Relaxed structures: UBi2

Films of UBi2 with (100) faces were cut to different thicknesses. Each has the bulk's composition, and bare surfaces. The in-plane lattice was held at the bulk's, and all atoms relaxed.

The (100) surface of UBi2 (P4/nmm), 4.4 Å film, spin-polarized, not the ground state, relaxed in PBEsol:
6
Lattice="4.411 0 0 0 8.7913 0 0 0 15.2055" pbc="T T F"
Bi 0 4.351 5.811
Bi 2.206 8.118 6.699
U 2.206 2.6 7.003
U 0 6.191 8.203
Bi 0 0.674 8.506
Bi 2.206 4.44 9.394

The (100) surface of UBi2 (P4/nmm), 8.8 Å film, spin-polarized, not the ground state, relaxed in PBEsol:
12
Lattice="4.411 0 0 0 8.7913 0 0 0 19.6166" pbc="T T F"
Bi 0 2.749 5.972
Bi 2.206 7.844 6.477
U 0 5.489 7.35
U 2.206 2.149 8.056
Bi 0 8.514 8.657
Bi 2.206 5.6 9.53
Bi 0 3.191 10.087
Bi 2.206 0.277 10.96
U 0 6.642 11.561
U 2.206 3.302 12.267
Bi 0 0.947 13.14
Bi 2.206 6.042 13.644
